Relaxed structures: PtPd2

Biaxial strain was applied to PtPd2 in the (0001) plane. Positive strain is tensile. Indices refer to the conventional cell of the ordered crystal (P-3m1). On the cubic axes of the simpler crystal in which Pd and Pt aren't told apart, (0001) is of the type {111}. The atoms and the rest of the lattice relaxed, so that the only stress is the imposed one.

PtPd2 (P-3m1), relaxed in optB88-vdW (VASP):
{"group": "P-3m1", "cell": {"a": 2.787, "c": 6.861}, "sites": [["Pd", "2d", "1/3", "2/3", 0.3353], ["Pt", "1a", 0, 0, 0]]}

PtPd2 (P-3m1), relaxed in SCAN (VASP):
{"group": "P-3m1", "cell": {"a": 2.739, "c": 6.798}, "sites": [["Pd", "2d", "1/3", "2/3", 0.3344], ["Pt", "1a", 0, 0, 0]]}

PtPd2 (P-3m1), relaxed in HSE12s (our DFT code):
{"group": "P-3m1", "cell": {"a": 2.753, "c": 6.792}, "sites": [["Pd", "2d", "1/3", "2/3", 0.3343], ["Pt", "1a", 0, 0, 0]]}

PtPd2 (P-3m1), +1% biaxial strain in the (0001) plane, relaxed in r2SCAN (our DFT code):
{"group": "P-3m1", "cell": {"a": 2.789, "c": 6.745}, "sites": [["Pd", "2d", "1/3", "2/3", 0.3351], ["Pt", "1a", 0, 0, 0]]}

PtPd2 (P-3m1), +1% biaxial strain in the (0001) plane, relaxed in PBEsol (our DFT code):
{"group": "P-3m1", "cell": {"a": 2.772, "c": 6.682}, "sites": [["Pd", "2d", "1/3", "2/3", 0.335], ["Pt", "1a", 0, 0, 0]]}

PtPd2 (P-3m1), +1% biaxial strain in the (0001) plane, relaxed in SCAN (VASP):
{"group": "P-3m1", "cell": {"a": 2.766, "c": 6.724}, "sites": [["Pd", "2d", "1/3", "2/3", 0.3344], ["Pt", "1a", 0, 0, 0]]}

PtPd2 (P-3m1), +1% biaxial strain in the (0001) plane, relaxed in HSE12s (our DFT code):
{"group": "P-3m1", "cell": {"a": 2.781, "c": 6.71}, "sites": [["Pd", "2d", "1/3", "2/3", 0.3344], ["Pt", "1a", 0, 0, 0]]}

PtPd2 (P-3m1), +1% biaxial strain in the (0001) plane, relaxed in HSE06 (our DFT code):
{"group": "P-3m1", "cell": {"a": 2.783, "c": 6.725}, "sites": [["Pd", "2d", "1/3", "2/3", 0.3344], ["Pt", "1a", 0, 0, 0]]}

PtPd2 (P-3m1), +2% biaxial strain in the (0001) plane, relaxed in r2SCAN (our DFT code):
{"group": "P-3m1", "cell": {"a": 2.817, "c": 6.677}, "sites": [["Pd", "2d", "1/3", "2/3", 0.335], ["Pt", "1a", 0, 0, 0]]}

PtPd2 (P-3m1), +2% biaxial strain in the (0001) plane, relaxed in PBEsol (our DFT code):
{"group": "P-3m1", "cell": {"a": 2.8, "c": 6.619}, "sites": [["Pd", "2d", "1/3", "2/3", 0.3349], ["Pt", "1a", 0, 0, 0]]}

PtPd2 (P-3m1), +2% biaxial strain in the (0001) plane, relaxed in SCAN (VASP):
{"group": "P-3m1", "cell": {"a": 2.794, "c": 6.65}, "sites": [["Pd", "2d", "1/3", "2/3", 0.3344], ["Pt", "1a", 0, 0, 0]]}

PtPd2 (P-3m1), +2% biaxial strain in the (0001) plane, relaxed in HSE12s (our DFT code):
{"group": "P-3m1", "cell": {"a": 2.808, "c": 6.633}, "sites": [["Pd", "2d", "1/3", "2/3", 0.3344], ["Pt", "1a", 0, 0, 0]]}

PtPd2 (P-3m1), +2% biaxial strain in the (0001) plane, relaxed in HSE06 (our DFT code):
{"group": "P-3m1", "cell": {"a": 2.811, "c": 6.65}, "sites": [["Pd", "2d", "1/3", "2/3", 0.3344], ["Pt", "1a", 0, 0, 0]]}

PtPd2 (P-3m1), +3% biaxial strain in the (0001) plane, relaxed in r2SCAN (our DFT code):
{"group": "P-3m1", "cell": {"a": 2.844, "c": 6.61}, "sites": [["Pd", "2d", "1/3", "2/3", 0.3348], ["Pt", "1a", 0, 0, 0]]}

PtPd2 (P-3m1), +3% biaxial strain in the (0001) plane, relaxed in PBEsol (our DFT code):
{"group": "P-3m1", "cell": {"a": 2.827, "c": 6.558}, "sites": [["Pd", "2d", "1/3", "2/3", 0.3347], ["Pt", "1a", 0, 0, 0]]}

PtPd2 (P-3m1), +3% biaxial strain in the (0001) plane, relaxed in optB88-vdW (VASP):
{"group": "P-3m1", "cell": {"a": 2.871, "c": 6.657}, "sites": [["Pd", "2d", "1/3", "2/3", 0.335], ["Pt", "1a", 0, 0, 0]]}

PtPd2 (P-3m1), +3% biaxial strain in the (0001) plane, relaxed in SCAN (VASP):
{"group": "P-3m1", "cell": {"a": 2.821, "c": 6.578}, "sites": [["Pd", "2d", "1/3", "2/3", 0.3343], ["Pt", "1a", 0, 0, 0]]}

PtPd2 (P-3m1), +3% biaxial strain in the (0001) plane, relaxed in HSE12s (our DFT code):
{"group": "P-3m1", "cell": {"a": 2.836, "c": 6.557}, "sites": [["Pd", "2d", "1/3", "2/3", 0.3345], ["Pt", "1a", 0, 0, 0]]}

PtPd2 (P-3m1), +3% biaxial strain in the (0001) plane, relaxed in HSE06 (our DFT code):
{"group": "P-3m1", "cell": {"a": 2.838, "c": 6.577}, "sites": [["Pd", "2d", "1/3", "2/3", 0.3345], ["Pt", "1a", 0, 0, 0]]}

PtPd2 (P-3m1), +3% biaxial strain in the (0001) plane, other dimensions held, relaxed in r2SCAN (our DFT code):
{"group": "P-3m1", "cell": {"a": 2.844, "c": 6.816}, "sites": [["Pd", "2d", "1/3", "2/3", 0.3344], ["Pt", "1a", 0, 0, 0]]}

PtPd2 (P-3m1), +3% biaxial strain in the (0001) plane, other dimensions held, relaxed in PBEsol (our DFT code):
{"group": "P-3m1", "cell": {"a": 2.827, "c": 6.749}, "sites": [["Pd", "2d", "1/3", "2/3", 0.3344], ["Pt", "1a", 0, 0, 0]]}

PtPd2 (P-3m1), +3% biaxial strain in the (0001) plane, other dimensions held, relaxed in SCAN (VASP):
{"group": "P-3m1", "cell": {"a": 2.821, "c": 6.799}, "sites": [["Pd", "2d", "1/3", "2/3", 0.3338], ["Pt", "1a", 0, 0, 0]]}

PtPd2 (P-3m1), +3% biaxial strain in the (0001) plane, other dimensions held, relaxed in HSE12s (our DFT code):
{"group": "P-3m1", "cell": {"a": 2.836, "c": 6.793}, "sites": [["Pd", "2d", "1/3", "2/3", 0.3334], ["Pt", "1a", 0, 0, 0]]}

PtPd2 (P-3m1), +3% biaxial strain in the (0001) plane, other dimensions held, relaxed in HSE06 (our DFT code):
{"group": "P-3m1", "cell": {"a": 2.838, "c": 6.806}, "sites": [["Pd", "2d", "1/3", "2/3", 0.3335], ["Pt", "1a", 0, 0, 0]]}
